Relaxed structures from a DFT study of GaN (P63mc) with Ge on 2.78% of the N sites (1.2×10²¹ cm⁻³); periodic array of neutral dopants, at the undoped r2SCAN lattice

They can include metastable forms, forms that only their symmetry keeps from distorting, and reference structures, such as a clean host or a free molecule. Many lattices were held, and may come from another functional.

A doped cell (36 Ga, 1 Ge and 35 N atoms, net moment 0.8 μB), relaxed in r2SCAN on the undoped crystal's lattice:
72
Lattice="4.7758 -8.2719 0 -4.7758 -8.2719 0 0 0 -10.3689" pbc="T T T"
Ga 0 -9.191 -10.366
Ga 0 -3.677 -10.348
Ge 0 -14.704 -8.491
N -1.616 -11.903 -8.421
N 1.616 -11.903 -8.421
N -3.158 -9.233 -8.421
N 0 -9.191 -8.409
N 3.158 -9.233 -8.421
N -1.542 -6.434 -8.421
N 1.542 -6.434 -8.421
N 0 -3.676 -8.403
Ga -1.586 -10.106 -7.77
Ga 1.586 -10.106 -7.77
Ga 0 -7.359 -7.77
Ga -1.595 -4.597 -7.78
Ga 1.595 -4.597 -7.78
Ga 0 -1.835 -7.78
Ga 0 -12.629 -7.643
Ga -2.978 -7.471 -7.643
Ga 2.978 -7.471 -7.643
N -1.587 -10.107 -5.822
N 1.587 -10.107 -5.822
N 0 -7.358 -5.822
N -1.59 -4.594 -5.827
N 1.59 -4.594 -5.827
N 0 -1.841 -5.828
N 0 -12.805 -5.722
N -3.131 -7.383 -5.722
N 3.131 -7.383 -5.722
Ga 0 -14.705 -5.236
Ga -1.625 -11.928 -5.153
Ga 1.625 -11.928 -5.153
Ga -3.184 -9.229 -5.153
Ga 0 -9.191 -5.167
Ga 3.184 -9.229 -5.153
Ga -1.559 -6.415 -5.153
Ga 1.559 -6.415 -5.153
Ga 0 -3.676 -5.181
N 0 -14.706 -3.267
N -1.623 -11.934 -3.227
N 1.623 -11.934 -3.227
N -3.186 -9.226 -3.227
N 0 -9.191 -3.219
N 3.186 -9.226 -3.227
N -1.564 -6.415 -3.226
N 1.564 -6.415 -3.226
N 0 -3.677 -3.224
Ga 0 -12.836 -2.684
Ga -3.156 -7.369 -2.684
Ga 3.156 -7.369 -2.684
Ga -1.59 -10.11 -2.568
Ga 1.59 -10.11 -2.568
Ga 0 -7.355 -2.568
Ga -1.584 -4.592 -2.567
Ga 1.584 -4.592 -2.567
Ga 0 -1.848 -2.567
N 0 -12.804 -0.764
N -3.129 -7.385 -0.764
N 3.129 -7.385 -0.764
N -1.59 -10.109 -0.627
N 1.59 -10.109 -0.627
N 0 -7.355 -0.627
N -1.593 -4.597 -0.618
N 1.593 -4.597 -0.618
N 0 -1.837 -0.618
Ga 0 -14.706 -0.346
Ga -1.575 -11.955 -0.011
Ga 1.575 -11.955 -0.011
Ga -3.18 -9.173 -0.011
Ga 3.18 -9.173 -0.011
Ga -1.606 -6.446 -0.011
Ga 1.606 -6.446 -0.011
